BeMgSe2 (I-42d)

BeMgSe2 was built from BeCdSe2 (I-42d) by replacing Cd by Mg.

Method
The geometry is from r2SCAN (our DFT code, 500 eV cutoff) under symmetry constraints. Single-point runs followed with the hybrid HSE06 (VASP). Values from PBEsol (our DFT code) follow a separate relaxation.

Computing times, on virtual CPUs of a shared AMD EPYC server
Method | k-points | One run
r2SCAN (our DFT code) | 6×6×6 | 53 s on 1 CPU
PBEsol (our DFT code) | 6×6×6 | 26 s on 1 CPU
mBJ (VASP) | 6×6×6 | not given
HLE17 (VASP) | 6×6×6 | not given
HSE06 (VASP) | 3×3×3 | not given
DD-RSH-CAM (VASP) | 3×3×3 | not given
One run is the wall time to compute the 8-atom cell from scratch, at fixed geometry with those k-points, plus any analysis of its bands, orbitals and charges, which differs between methods. One run of DD-RSH-CAM (VASP) leaves out the run for its permittivity.

For the thermal conductivity, force constants were fitted to randomly displaced supercells, with k-meshes of their own, for the phonons' Boltzmann equation with three-phonon, four-phonon and isotope scattering. The crystal is perfect, ordered and at its 0 K volume, and conduction and scattering by electrons are left out. With r2SCAN or PBEsol, half of about 90 measured crystals came within a fifth and nine in ten within a factor of 2, not counting the softest and most anharmonic, for which no value is given. A random alloy can conduct several times less than an ordered one, and tens of times less if its masses differ widely. A learned potential lacks long-range dipole forces, and is typically 10 to 25% from DFT.

Properties
Band gap (eV): r2SCAN gives 3.26, HSE06 gives 3.67, PBEsol gives 2.61
Formation energy (eV/atom): r2SCAN gives −1.162, PBEsol gives −0.973
Volume per atom (Å³): r2SCAN gives 21.33, PBEsol gives 21.03
Mean lattice thermal conductivity at 300 K (W/(m K)): r2SCAN gives 18.5, PBEsol gives 15.0

In r2SCAN the gap is direct; the valence edge is mainly Se p.

Stability
At 0 K, r2SCAN finds no imaginary vibration at the zone centre.

Structure
data_BeMgSe2
_symmetry_space_group_name_H-M 'I-42d'
_symmetry_Int_Tables_number 122
_cell_length_a 5.644
_cell_length_b 5.644
_cell_length_c 10.712
_cell_angle_alpha 90
_cell_angle_beta 90
_cell_angle_gamma 90
loop_
_atom_site_label
_atom_site_fract_x
_atom_site_fract_y
_atom_site_fract_z
Be1 0 0 0.5
Se1 0.25 0.2038 0.375
Mg1 0 0 0